Relaxed structures: MgCdZn2O4

In MgCdZn2O4, a fraction x of the Zn atoms was replaced by Cu. Every composition used one cell of 8 atoms with 2 of these sites, and the atoms and the lattice relaxed.

MgCdZn2O4 (Pm), relaxed in PBEsol:
{"group": "Pm", "cell": {"a": 5.322, "b": 3.309, "c": 5.804, "beta": 90.41}, "sites": [["Cd", "1a", 0.4999, 0, 0.3398], ["Mg", "1b", 0.4972, 0.5, 0.831], ["O", "1a", 0.3714, 0, 0.6903], ["O", "1a", 0.9144, 0, 0.336], ["O", "1b", 0.3649, 0.5, 0.1395], ["O", "1b", 0.8728, 0.5, 0.8311], ["Zn", "1a", 0.001, 0, 0.6736], ["Zn", "1b", 0.9995, 0.5, 0.1586]]}

MgCdCu2O4 (Pm), spin-polarized, relaxed in PBEsol:
{"group": "Pm", "cell": {"a": 4.938, "b": 3.355, "c": 5.937, "beta": 90.47}, "sites": [["Cd", "1a", 0.4837, 0, 0.3423], ["Cu", "1a", 0.974, 0, 0.6717], ["Cu", "1b", 0.9765, 0.5, 0.1578], ["Mg", "1b", 0.4854, 0.5, 0.8302], ["O", "1a", 0.3835, 0, 0.6898], ["O", "1a", 0.9434, 0, 0.3367], ["O", "1b", 0.3776, 0.5, 0.1393], ["O", "1b", 0.8972, 0.5, 0.8322]]}
